Crystal record: Al6P5N (P31m)

Al6P5N was modelled from AlN (P63mc) by replacing 83.3% of the N by P in an ordered pattern.

The geometry is from PBE (VASP, 520 eV cutoff) under symmetry constraints. Single-point runs followed with the hybrid HSE06 (VASP) and mBJ (VASP). Values from the machine-learned potential PET-MAD-S 1.6 follow a separate relaxation.

Computing times, on virtual CPUs of a shared server
Method | k-points | One run
PBE (VASP) | 5×5×5 | 2.9 min on 1 CPU
mBJ (VASP) | 5×5×5 | 2.1 min on 2 CPUs
HSE06 (VASP) | 3×3×3 | 3.6 min on 6 CPUs
PET-MAD-S 1.6 | n/a | under 1 s on 1 CPU
One run is the wall time to compute the 12-atom cell from scratch, at fixed geometry with those k-points, plus any analysis of its bands, orbitals and charges, which differs between methods.

The formation energy's elemental references include orthorhombic P.

Property | Method and value
Band gap (eV) | PBE gives 1.54, HSE06 gives 2.30, mBJ gives 2.29
Formation energy (eV/atom) | PBE gives −0.680, PET-MAD-S 1.6 gives −0.783
Volume per atom (Å³) | PBE gives 18.66, PET-MAD-S 1.6 gives 18.47
Bulk modulus (GPa) | PET-MAD-S 1.6 gives 96
Harmonic-mean hole mass (m_e) | PBE gives 0.43

In PBE the gap is nearly direct in this ordered cell; the valence edge is mainly P p; the conduction edge is mainly Al s and Al p.

At 0 K, PET-MAD-S 1.6 finds no imaginary vibration at the zone centre.

The crystal is trigonal, P31m (No. 157), with a = 6.494 Å, c = 6.131 Å. Its sites are P 3c (0, 0.6839, 0.124), 2b (1/3, 2/3, 0.620); N 1a (0, 0, 0.619); Al 3c (0, 0.7140, 0.513), 2b (1/3, 2/3, 0.007), 1a (0, 0, 0.937).